Relaxed structures: Ba2SnAl

In Ba2SnAl, a fraction x of the Al atoms was replaced by In. Every composition used one cell of 12 atoms with 3 of these sites, and the atoms and the lattice relaxed.

Ba2SnAl (Cm), relaxed in r2SCAN (VASP):
{"group": "Cm", "cell": {"a": 8.019, "b": 4.629, "c": 9.822, "beta": 105.95}, "sites": [["Al", "2a", 0.2693, 0.5, 0.3075], ["Ba", "2a", 0.1776, 0, 0.5305], ["Ba", "2a", 0.4968, 0.5, 0.9926], ["Sn", "2a", 0.4094, 0, 0.2283]]}

Ba2SnAl (Cm), relaxed in PBEsol (VASP):
{"group": "Cm", "cell": {"a": 7.93, "b": 4.577, "c": 9.528, "beta": 106.25}, "sites": [["Al", "2a", 0.2695, 0.5, 0.3084], ["Ba", "2a", 0.1785, 0, 0.5336], ["Ba", "2a", 0.4957, 0.5, 0.9889], ["Sn", "2a", 0.4094, 0, 0.2281]]}

Ba6Sn3Al2In (Cm), relaxed in PBEsol (VASP):
{"group": "Cm", "cell": {"a": 8.04, "b": 13.918, "c": 9.512, "beta": 106.55}, "sites": [["Al", "4b", 0.4358, 0.3331, 0.3064], ["Ba", "2a", 0.1578, 0.5, 0.9864], ["Ba", "2a", 0.3581, 0.5, 0.5344], ["Ba", "4b", 0.1644, 0.1647, 0.99], ["Ba", "4b", 0.3395, 0.1727, 0.5352], ["In", "2a", 0.4415, 0, 0.3257], ["Sn", "2a", 0.0649, 0, 0.2224], ["Sn", "4b", 0.0787, 0.3296, 0.2224]]}

Ba6Sn3AlIn2 (Cm), relaxed in PBEsol (VASP):
{"group": "Cm", "cell": {"a": 8.151, "b": 14.109, "c": 9.484, "beta": 106.82}, "sites": [["Al", "2a", 0.2686, 0.5, 0.3044], ["Ba", "2a", 0.001, 0, 0.9915], ["Ba", "2a", 0.1671, 0, 0.5367], ["Ba", "4b", 0.1855, 0.339, 0.5357], ["Ba", "4b", 0.4931, 0.169, 0.988], ["In", "4b", 0.2739, 0.1663, 0.3222], ["Sn", "2a", 0.4155, 0, 0.2174], ["Sn", "4b", 0.4009, 0.3373, 0.2177]]}

Ba2SnIn (Cm), relaxed in PBEsol (VASP):
{"group": "Cm", "cell": {"a": 8.257, "b": 4.767, "c": 9.446, "beta": 107.06}, "sites": [["Ba", "2a", 0.1796, 0, 0.5375], ["Ba", "2a", 0.4959, 0.5, 0.9892], ["In", "2a", 0.2732, 0.5, 0.3194], ["Sn", "2a", 0.4043, 0, 0.2128]]}
